V5Pt (Cmmm)

The starting structure is a calculated one from the Alexandria database (agm001192699).

How was it computed?
r2SCAN: meta-GGA DFT, gave the structure
PBEsol: plane-wave DFT, relaxed for itself

Computing times, on virtual CPUs of a shared AMD EPYC server
Method | k-points | One run
r2SCAN | 10×10×13 | 54 s on 1 CPU
PBEsol | 10×10×13 | 45 s on 1 CPU
r2SCAN+SOC | 10×10×13 | 2 min on 2 CPUs
HSE06 | 8×8×11 | 42 s on 8 CPUs
One run is the wall time to compute the 6-atom cell from scratch, at fixed geometry with those k-points, plus any analysis of its bands, orbitals and charges, which differs between methods.

The plasma energy is the unscreened one, from the bands' slopes on the Fermi surface, which was sampled on a fine grid of its own, and not on the k-mesh. It is not the plasmon's energy, which is shifted by transitions between bands. Among metals that have been measured, Drude fits to optical data mostly come within 10% of such values for simple and noble metals. They are up to about 40% lower for transition metals and their compounds, and lower still for strongly correlated ones. The mean over directions is a root mean square. Spin-orbit coupling can matter with Pt: in tests on metals with 5d elements, it lowered the plasma energy by 5% typically and 17% at most. The product ρλ of resistivity and mean free path follows from the Fermi surface alone, which was sampled on a fine grid of its own, and not on the k-mesh. It assumes one mean free path λ for all electrons, and gives neither ρ nor λ by itself. The smaller it is, the less resistivity a thin film's or wire's surfaces add. As a guide to real films it is rough: among metals that have been measured, fits to resistivity against thickness match it for some, and are larger for most, at times tenfold. The mean over directions is a harmonic one. Spin-orbit coupling can matter with Pt: in tests on W and Pt, it raised ρλ by 10 to 25%.

What does the calculation predict?
Property | r2SCAN | PBEsol
Formation energy (eV/atom) | −0.294 | −0.268
Volume per atom (Å³) | 13.45 | 13.19
Drude plasma energy (mean over directions), in eV | 4.59 | 4.68
Resistivity times mean free path, ρλ (mean over directions), in 10⁻¹⁶ Ω m² | 9.21 | 8.57

It has no band gap in r2SCAN, and the states at the Fermi level are mainly V d. It has none in HSE06 either.

What is known of its stability?
At 0 K, the machine-learned potential PET-MAD-S 1.6 finds no imaginary vibration in a supercell of 12 atoms.

Where are the atoms?
data_V5Pt
_symmetry_space_group_name_H-M 'Cmmm'
_symmetry_Int_Tables_number 65
_cell_length_a 4.329
_cell_length_b 12.332
_cell_length_c 3.024
_cell_angle_alpha 90
_cell_angle_beta 90
_cell_angle_gamma 90
loop_
_atom_site_label
_atom_site_fract_x
_atom_site_fract_y
_atom_site_fract_z
V1 0 0 0
V2 0 0.325 0
V3 0 0.1647 0.5
Pt1 0 0.5 0.5